Relaxed structures: Hg2GeSiAs4

The Si and Hg atoms of Hg2GeSiAs4 were arranged in different patterns on the sites that they share. All patterns used one cell of 16 atoms with 6 of these sites, and the atoms and the lattice relaxed.

Hg2GeSiAs4 (C2), relaxed in PBEsol (Quantum ESPRESSO):
{"group": "C2", "cell": {"a": 8.369, "b": 11.239, "c": 5.918, "beta": 134.99}, "sites": [["As", "4c", 0.2197, 0.6279, 0.4759], ["As", "4c", 0.2444, 0.8722, 0.9641], ["Ge", "2a", 0, 0.5002, 0], ["Hg", "2a", 0, 0.9997, 0], ["Hg", "2b", 0, 0.2496, 0.5], ["Si", "2b", 0, 0.7502, 0.5]]}

Hg2GeSiAs4 (Fmm2), relaxed in PBEsol (Quantum ESPRESSO):
{"group": "Fmm2", "cell": {"a": 8.066, "b": 8.089, "c": 12.188}, "sites": [["As", "8c", 0, 0.2422, 0.885], ["As", "8d", 0.2422, 0, 0.1152], ["Ge", "4a", 0, 0, 0.5001], ["Hg", "8b", 0.25, 0.25, 0.2497], ["Si", "4a", 0, 0, 0]]}
